Relaxed structures: Ge2NCl

Biaxial strain was applied to a sheet of Ge2NCl in its plane. Positive strain is tensile. Only the atoms relaxed in the strained cells.

A sheet of Ge2NCl, -1% biaxial strain in its plane, relaxed in PBE (GPAW):
8
Lattice="3.3149 0 0 0 5.1325 0 0 0 19.6036" pbc="T T F"
Cl 0 4.914 6.492
Ge 1.657 1.566 7.02
Ge 0 2.495 9.025
N 1.657 1.289 9.21
N 0 3.855 10.393
Ge 1.657 5.062 10.578
Ge 0 4.132 12.584
Cl 1.657 2.348 13.112

A sheet of Ge2NCl, +1% biaxial strain in its plane, relaxed in PBE (GPAW):
8
Lattice="3.3818 0 0 0 5.2362 0 0 0 19.6036" pbc="T T F"
Cl 0 5.02 6.63
Ge 1.691 1.566 7.086
Ge 0 2.544 9.041
N 1.691 1.341 9.25
N 0 3.959 10.354
Ge 1.691 5.163 10.563
Ge 0 4.184 12.518
Cl 1.691 2.402 12.973

A sheet of Ge2NCl, +2% biaxial strain in its plane, relaxed in PBE (GPAW):
8
Lattice="3.4153 0 0 0 5.288 0 0 0 19.6036" pbc="T T F"
Cl 0 5.074 6.694
Ge 1.708 1.565 7.118
Ge 0 2.571 9.048
N 1.708 1.365 9.267
N 0 4.009 10.337
Ge 1.708 5.215 10.555
Ge 0 4.209 12.485
Cl 1.708 2.43 12.909
